Crystal record: LaFeN2 (P3121)

The starting structure is a calculated one from the Alexandria database (agm005742505).

VASP relaxed the cell in r2SCAN, with PBE PAW potentials (N, Fe, La), a 520 eV cutoff, Gaussian smearing of 0.1 eV. That geometry also served for OFR2 (VASP). A copy was also relaxed with PBEsol (VASP) and the machine-learned potential MACE-MPA-0.

Computing times, on virtual CPUs of a shared Intel Xeon server
Method | k-points | One run
r2SCAN (VASP) | 7×7×5 | not given
PBEsol (VASP) | 7×7×5 | not given
rSCAN (VASP) | 7×7×5 | not given
OFR2 (VASP) | 7×7×5 | not given
HSE06 (VASP) | 4×4×3 | not given
MACE-MPA-0 | n/a | under 1 s on 1 CPU
PBEsol+DMFT (w2dynamics) | 8×8×6 | 11 min on 8 CPUs
One run is the wall time to compute the 12-atom cell from scratch, at fixed geometry with those k-points, plus any analysis of its bands, orbitals and charges, which differs between methods. DMFT's k-points and times are for primitive cells, which can have fewer atoms, and one run covers its bands and all the iterations of its loop.

r2SCAN tends to overstate a metal's moments. OFR2 is an orbital-free form of r2SCAN, made for metals, which takes the density's Laplacian in place of the kinetic energy density. The density of states is a broadened average over interpolated bands, and can be 20% or more from the value at the Fermi level itself. The spins were started parallel, and another order may lie lower.

data_LaFeN2
_symmetry_space_group_name_H-M 'P3121'
_symmetry_Int_Tables_number 152
_cell_length_a 5.544
_cell_length_b 5.544
_cell_length_c 6.52
_cell_angle_alpha 90
_cell_angle_beta 90
_cell_angle_gamma 120
loop_
_atom_site_label
_atom_site_fract_x
_atom_site_fract_y
_atom_site_fract_z
N1 0.6853 0.1317 0.0378
Fe1 0 0.4005 0.1667
La1 0.3461 0 0.3333

Property | Method and value
Formation energy (eV/atom) | r2SCAN gives −0.882, PBEsol gives −0.924, MACE-MPA-0 gives −0.863
Spin moment per atom (μB) | r2SCAN gives 0.71, PBEsol gives 0.17, OFR2 gives 0.38
Volume per atom (Å³) | r2SCAN gives 14.46, PBEsol gives 13.62, MACE-MPA-0 gives 14.02
Bulk modulus (GPa) | MACE-MPA-0 gives 126
Density of states within 0.4 eV of E_F (states/eV per atom) | r2SCAN gives 0.55, PBEsol gives 0.68, OFR2 gives 0.59

It has no band gap in r2SCAN, and the states at the Fermi level are mainly Fe d. r2SCAN in the program GPAW has no result, as it didn't converge within the allowed steps. Dynamical mean-field theory (PBEsol+DMFT in w2dynamics; U = 7.2 eV and J = 0.82 eV on Fe d; a static U of 6 eV on N p; no 4f states) describes the paramagnet at 600 K. Such results depend on U and J, and some true Mott insulators stay metals. The paramagnet is a bad metal, in which d electrons of Fe scatter too strongly to form quasiparticles, so it has no mass enhancement. It has unscreened d moments of up to 2.5 μB.

At 0 K, MACE-MPA-0 finds no imaginary vibration in a supercell of 48 atoms.